Relaxed structures: Ru3Cu3Al2

One point defect at a time was put into Ru3Cu3Al2: Ru-on-Al antisite; Cu vacancy (next to 2 Cu and 6 Ru); Ru-on-Cu antisite (next to 2 Cu and 6 Ru). The perfect cell has 32 atoms. Its lattice was held, and the atoms relaxed.

Ru3Cu3Al2 (R-3m), relaxed in LDA (Quantum ESPRESSO):
{"group": "R-3m", "cell": {"a": 4.15, "c": 19.878}, "sites": [["Al", "6c", 0, 0, 0.241], ["Cu", "3a", 0, 0, 0], ["Cu", "6c", 0, 0, 0.1171], ["Ru", "3b", 0, 0, 0.5], ["Ru", "6c", 0, 0, 0.3719]]}

A neutral Ru-on-Al antisite in Ru3Cu3Al2 (R-3m), 32-atom cell, relaxed in LDA (Quantum ESPRESSO) (doubtful: the result may have an error that comes from the set-up or the analysis):
{"group": "R3m", "cell": {"a": 8.3, "c": 19.878}, "sites": [["Al", "3a", 0, 0, 0.7525], ["Al", "9b", 0.168, 0.336, 0.0932], ["Al", "9b", 0.1712, 0.3424, 0.5768], ["Cu", "3a", 0, 0, 0.1096], ["Cu", "3a", 0, 0, 0.8731], ["Cu", "3a", 0, 0, 0.9921], ["Cu", "9b", 0.1676, 0.3351, 0.3352], ["Cu", "9b", 0.1708, 0.3415, 0.4533], ["Cu", "9b", 0.1717, 0.3435, 0.2174], ["Ru", "3a", 0, 0, 0.2394], ["Ru", "3a", 0, 0, 0.3742], ["Ru", "3a", 0, 0, 0.4997], ["Ru", "3a", 0, 0, 0.6257], ["Ru", "9b", 0.1686, 0.3371, 0.706], ["Ru", "9b", 0.1709, 0.3418, 0.9622], ["Ru", "9b", 0.1742, 0.3483, 0.8338]]}

A neutral Cu vacancy (next to 2 Cu and 6 Ru) in Ru3Cu3Al2 (R-3m), 32-atom cell, relaxed in LDA (Quantum ESPRESSO):
{"group": "R-3m", "cell": {"a": 8.3, "c": 19.878}, "sites": [["Al", "6c", 0, 0, 0.2391], ["Al", "18h", 0.0013, 0.5006, 0.7596], ["Cu", "6c", 0, 0, 0.1058], ["Cu", "9e", 0, 0.5, 0], ["Cu", "18h", 0.0005, 0.5003, 0.117], ["Ru", "3b", 0, 0, 0.5], ["Ru", "6c", 0, 0, 0.3724], ["Ru", "9d", 0, 0.5, 0.5], ["Ru", "18h", 0.0024, 0.5012, 0.6297]]}

A neutral Ru-on-Cu antisite (next to 2 Cu and 6 Ru) in Ru3Cu3Al2 (R-3m), 32-atom cell, relaxed in LDA (Quantum ESPRESSO):
{"group": "R-3m", "cell": {"a": 8.3, "c": 19.878}, "sites": [["Al", "6c", 0, 0, 0.2424], ["Al", "18h", 0.001, 0.5005, 0.7585], ["Cu", "6c", 0, 0, 0.1227], ["Cu", "9e", 0, 0.5, 0], ["Cu", "18h", 0.0001, 0.5, 0.1173], ["Ru", "3a", 0, 0, 0], ["Ru", "3b", 0, 0, 0.5], ["Ru", "6c", 0, 0, 0.372], ["Ru", "9d", 0, 0.5, 0.5], ["Ru", "18h", 0.0015, 0.5007, 0.3733]]}
